Relaxed structures: Ga2Se2Te

In Ga2Se2Te, one Se atom in 12 was replaced by P, As or Sb. All runs used one cell of 30 atoms, in which the atoms and the lattice relaxed.

P substituting for Se in Ga2Se2Te (I41md), 1 in 12, relaxed in r2SCAN:
30
Lattice="-7.366 0 0 0 -7.2476 -0.0031 3.683 3.6306 16.2953" pbc="T T T"
Ga 0 -1.598 0.024
Te -3.683 -3.599 1.133
Se 0 -5.415 2.403
Se 0 -1.799 2.438
Ga -5.709 -3.611 2.721
Ga -1.657 -3.611 2.721
Te -3.683 0.004 3.818
Se -5.512 -3.622 5.136
Se -1.854 -3.622 5.136
Ga -3.683 -5.257 5.432
Ga -3.683 -1.986 5.434
Te 0 -0.002 6.569
Se -3.683 -5.434 7.846
Se -3.683 -1.805 7.846
Ga -5.344 0.005 8.161
Ga -2.022 0.005 8.161
Te 0 -3.638 9.236
Se -1.826 0.002 10.565
Se 1.826 0.002 10.565
Ga 0 -1.637 10.842
Ga 0 1.669 10.949
Te -3.683 -3.558 12.023
Se 0 -1.857 13.259
P 0 1.843 13.255
Ga -1.643 -3.753 13.582
Ga 1.643 -3.753 13.582
Te -3.683 0.049 14.686
Se -1.855 -3.59 16.004
Se 1.855 -3.59 16.004
Ga -3.683 -1.966 16.276

P substituting for Se in Ga2Se2Te (I41md), 1 in 12, relaxed in PBEsol:
30
Lattice="-7.2726 0 0 0 -7.1488 -0.005 3.6363 3.5854 16.1031" pbc="T T T"
Ga 0 -1.57 0.021
Te -3.636 -3.538 1.064
Se 0 -5.367 2.384
Se 0 -1.732 2.433
Ga -5.631 -3.554 2.683
Ga -1.641 -3.554 2.683
Te -3.636 0.01 3.717
Se -5.477 -3.568 5.097
Se -1.796 -3.568 5.097
Ga -3.636 -5.185 5.366
Ga -3.636 -1.949 5.364
Te 0 0.014 6.447
Se -3.636 -5.321 7.778
Se -3.636 -1.81 7.774
Ga -5.281 0.009 8.069
Ga -1.991 0.009 8.069
Te 0 -3.604 9.084
Se -1.837 -0.005 10.47
Se 1.837 -0.005 10.47
Ga 0 -1.629 10.717
Ga 0 1.648 10.841
Te -3.636 -3.515 11.836
Se 0 -1.801 13.129
P 0 1.743 13.148
Ga -1.617 -3.719 13.417
Ga 1.617 -3.719 13.417
Te -3.636 0.074 14.449
Se -1.797 -3.524 15.835
Se 1.797 -3.524 15.835
Ga -3.636 -1.913 16.064

P substituting for Se in Ga2Se2Te (I41md), 1 in 12, relaxed in HSE06:
30
Lattice="-7.4031 0 0 0 -7.2482 -0.0043 3.7016 3.6334 16.4202" pbc="T T T"
Ga 0 -1.603 0.039
Te -3.702 -3.595 1.176
Se 0 -5.408 2.412
Se 0 -1.803 2.454
Ga -5.736 -3.61 2.75
Ga -1.668 -3.61 2.75
Te -3.702 0.003 3.867
Se -5.531 -3.623 5.17
Se -1.872 -3.623 5.17
Ga -3.702 -5.259 5.476
Ga -3.702 -1.987 5.476
Te 0 -0.002 6.65
Se -3.702 -5.439 7.896
Se -3.702 -1.798 7.894
Ga -5.369 0.005 8.222
Ga -2.034 0.005 8.222
Te 0 -3.639 9.298
Se -1.826 0 10.636
Se 1.826 0 10.636
Ga 0 -1.642 10.901
Ga 0 1.667 11.001
Te -3.702 -3.554 12.133
Se 0 -1.889 13.33
P 0 1.889 13.317
Ga -1.684 -3.748 13.702
Ga 1.684 -3.748 13.702
Te -3.702 0.056 14.82
Se -1.875 -3.588 16.121
Se 1.875 -3.588 16.121
Ga -3.702 -1.957 16.408

As substituting for Se in Ga2Se2Te (I41md), 1 in 12, relaxed in r2SCAN:
30
Lattice="-7.3857 0 0 0 -7.2475 -0.0273 3.6928 3.6841 16.3785" pbc="T T T"
Ga 0 -5.561 -0.019
Ga 0 -1.561 0.041
Te -3.693 -3.577 1.145
Se 0 -5.389 2.403
Se 0 -1.775 2.452
Ga -5.725 -3.587 2.728
Ga -1.661 -3.587 2.728
Te -3.693 0.023 3.834
Se -5.523 -3.607 5.143
Se -1.862 -3.607 5.143
Ga -3.693 -5.242 5.43
Ga -3.693 -1.972 5.443
Te 0 0.011 6.588
Se -3.693 -5.429 7.844
Se -3.693 -1.796 7.855
Ga -5.358 0.011 8.175
Ga -2.028 0.011 8.175
Te 0 -3.628 9.253
Se -1.829 0.006 10.579
Se 1.829 0.006 10.579
Ga 0 -1.627 10.857
Ga 0 1.671 10.978
Te -3.693 -3.472 12.079
Se 0 -1.834 13.284
As 0 1.786 13.387
Ga -1.673 -3.691 13.651
Ga 1.673 -3.691 13.651
Te -3.693 0.144 14.778
Se -1.866 -3.499 16.074
Se 1.866 -3.499 16.074

As substituting for Se in Ga2Se2Te (I41md), 1 in 12, relaxed in PBEsol:
30
Lattice="-7.2913 0 0 0 -7.1479 -0.0289 3.6456 3.6378 16.1864" pbc="T T T"
Ga 0 -1.527 0.038
Te -3.646 -3.519 1.078
Se 0 -5.338 2.382
Se 0 -1.707 2.447
Ga -5.647 -3.529 2.691
Ga -1.644 -3.529 2.691
Te -3.646 0.028 3.733
Se -5.488 -3.553 5.103
Se -1.804 -3.553 5.103
Ga -3.646 -5.172 5.363
Ga -3.646 -1.935 5.374
Te 0 0.023 6.467
Se -3.646 -5.316 7.775
Se -3.646 -1.802 7.784
Ga -5.294 0.015 8.083
Ga -1.997 0.015 8.083
Te 0 -3.595 9.106
Se -1.841 0 10.484
Se 1.841 0 10.484
Ga 0 -1.616 10.732
Ga 0 1.651 10.878
Te -3.646 -3.447 11.885
Se 0 -1.778 13.154
As 0 1.677 13.289
Ga -1.648 -3.66 13.484
Ga 1.648 -3.66 13.484
Te -3.646 0.174 14.538
Se -1.807 -3.429 15.901
Se 1.807 -3.429 15.901
Ga -3.646 -1.819 16.147

As substituting for Se in Ga2Se2Te (I41md), 1 in 12, relaxed in HSE06:
30
Lattice="-7.4225 0 0 0 -7.2475 -0.0308 3.7113 3.6915 16.5119" pbc="T T T"
Ga 0 -5.547 -0.013
Ga 0 -1.559 0.053
Te -3.711 -3.574 1.188
Se 0 -5.378 2.412
Se 0 -1.777 2.466
Ga -5.751 -3.584 2.757
Ga -1.671 -3.584 2.757
Te -3.711 0.022 3.882
Se -5.542 -3.607 5.175
Se -1.881 -3.607 5.175
Ga -3.711 -5.245 5.471
Ga -3.711 -1.972 5.486
Te 0 0.011 6.67
Se -3.711 -5.436 7.891
Se -3.711 -1.791 7.905
Ga -5.384 0.01 8.238
Ga -2.039 0.01 8.238
Te 0 -3.63 9.323
Se -1.829 0.002 10.652
Se 1.829 0.002 10.652
Ga 0 -1.633 10.922
Ga 0 1.667 11.038
Te -3.711 -3.462 12.198
Se 0 -1.857 13.363
As 0 1.827 13.46
Ga -1.71 -3.678 13.778
Ga 1.71 -3.678 13.778
Te -3.711 0.162 14.918
Se -1.886 -3.485 16.198
Se 1.886 -3.485 16.198

Sb substituting for Se in Ga2Se2Te (I41md), 1 in 12, relaxed in r2SCAN:
30
Lattice="-7.429 0 0 0 -7.2613 -0.08 3.7145 3.8083 16.564" pbc="T T T"
Ga 0 -5.508 -0.01
Ga 0 -1.49 0.078
Te -3.714 -3.539 1.178
Se 0 -5.345 2.409
Se 0 -1.734 2.482
Ga -5.761 -3.547 2.748
Ga -1.668 -3.547 2.748
Te -3.714 0.063 3.872
Se -5.547 -3.582 5.159
Se -1.882 -3.582 5.159
Ga -3.714 -5.223 5.426
Ga -3.714 -1.947 5.463
Te 0 0.034 6.626
Se -3.714 -5.436 7.837
Se -3.714 -1.782 7.876
Ga -5.389 0.018 8.201
Ga -2.04 0.018 8.201
Te 0 -3.609 9.291
Se -1.834 0.013 10.607
Se 1.834 0.013 10.607
Ga 0 -1.612 10.895
Ga 0 1.674 11.023
Te -3.714 -3.245 12.225
Se 0 -1.784 13.35
Sb 0 1.712 13.637
Ga -1.731 -3.556 13.811
Ga 1.731 -3.556 13.811
Te -3.714 0.337 14.989
Se -1.888 -3.314 16.236
Se 1.888 -3.314 16.236

Sb substituting for Se in Ga2Se2Te (I41md), 1 in 12, relaxed in PBEsol:
30
Lattice="-7.3193 0 0 0 -7.1781 -0.0799 3.6596 3.767 16.3304" pbc="T T T"
Ga 0 -5.404 -0.047
Ga 0 -1.448 0.066
Te -3.66 -3.481 1.095
Se 0 -5.299 2.373
Se 0 -1.666 2.468
Ga -5.672 -3.491 2.699
Ga -1.647 -3.491 2.699
Te -3.66 0.069 3.764
Se -5.501 -3.535 5.108
Se -1.819 -3.535 5.108
Ga -3.66 -5.162 5.347
Ga -3.66 -1.914 5.386
Te 0 0.047 6.489
Se -3.66 -5.333 7.756
Se -3.66 -1.787 7.797
Ga -5.314 0.027 8.096
Ga -2.005 0.027 8.096
Te 0 -3.586 9.149
Se -1.844 0.011 10.5
Se 1.844 0.011 10.5
Ga 0 -1.595 10.754
Ga 0 1.657 10.931
Te -3.66 -3.327 11.964
Se 0 -1.737 13.196
Sb 0 1.582 13.542
Ga -1.697 -3.55 13.593
Ga 1.697 -3.55 13.593
Te -3.66 0.38 14.695
Se -1.826 -3.248 16.01
Se 1.826 -3.248 16.01

Sb substituting for Se in Ga2Se2Te (I41md), 1 in 12, relaxed in HSE06:
30
Lattice="-7.4562 0 0 0 -7.2626 -0.0856 3.7281 3.8204 16.6863" pbc="T T T"
Ga 0 -5.49 -0.019
Ga 0 -1.485 0.086
Te -3.728 -3.524 1.207
Se 0 -5.33 2.406
Se 0 -1.732 2.495
Ga -5.78 -3.54 2.768
Ga -1.676 -3.54 2.768
Te -3.728 0.064 3.915
Se -5.559 -3.582 5.183
Se -1.897 -3.582 5.183
Ga -3.728 -5.226 5.462
Ga -3.728 -1.946 5.502
Te 0 0.036 6.699
Se -3.728 -1.778 7.92
Se -3.728 1.82 7.963
Ga -5.409 0.017 8.262
Ga -2.048 0.017 8.262
Te 0 -3.611 9.363
Se -1.833 0.009 10.675
Se 1.833 0.009 10.675
Ga 0 -1.618 10.964
Ga 0 1.67 11.091
Te -3.728 -3.237 12.335
Se 0 -1.799 13.427
Sb 0 1.738 13.713
Ga -1.757 -3.548 13.924
Ga 1.757 -3.548 13.924
Te -3.728 0.369 15.112
Se -1.904 -3.294 16.347
Se 1.904 -3.294 16.347
